Computed properties of PdPt2Au2Ag (Amm2)

PdPt2Au2Ag was modelled from Pt3Au2Ag (Amm2; itself made from PtAu by substitution) by replacing 33.3% of the Pt by Pd in an ordered pattern.

Structure relaxed by PBEsol in our DFT code. Relaxed separately: the machine-learned potential PET-OMat-S.

Computing times, on virtual CPUs of a shared Intel Xeon (Granite Rapids) server
Method | k-points | One run
PBEsol (our DFT code) | 12×7×12 | 5 min on 1 CPU
TPSS (VASP) | 12×7×12 | not given
PET-OMat-S | n/a | under 1 s on 1 CPU
One run is the wall time to compute the 6-atom cell from scratch, at fixed geometry with those k-points, plus any analysis of its bands, orbitals and charges, which differs between methods.

The density of states is a broadened average over interpolated bands, and can be 20% or more from the value at the Fermi level itself.

data_PdPt2Au2Ag
_symmetry_space_group_name_H-M 'Amm2'
_symmetry_Int_Tables_number 38
_cell_length_a 4.718
_cell_length_b 2.776
_cell_length_c 14.489
_cell_angle_alpha 90
_cell_angle_beta 90
_cell_angle_gamma 90
loop_
_atom_site_label
_atom_site_fract_x
_atom_site_fract_y
_atom_site_fract_z
Ag1 0.5 0 0.3342
Pd1 0 0 0.888
Pt1 0 0 0.2216
Pt2 0 0 0.5547
Au1 0.5 0 0.9995
Au2 0.5 0 0.6687

At 0 K, PET-OMat-S finds no imaginary vibration in a supercell of 48 atoms. Its PBEsol energy of mixing from Pt3Au2Ag and Pd3Au2Ag in the Amm2 structure is +6 meV/atom.

Property | Method and value
Formation energy (eV/atom) | PBEsol gives 0.000, PET-OMat-S gives −0.018
Volume per atom (Å³) | PBEsol gives 15.81, PET-OMat-S gives 16.59
Bulk modulus (GPa) | PET-OMat-S gives 163
Density of states within 0.4 eV of E_F (states/eV per atom) | PBEsol gives 0.58

It has no band gap in PBEsol, and the states at the Fermi level are mainly Pt d and Pd d.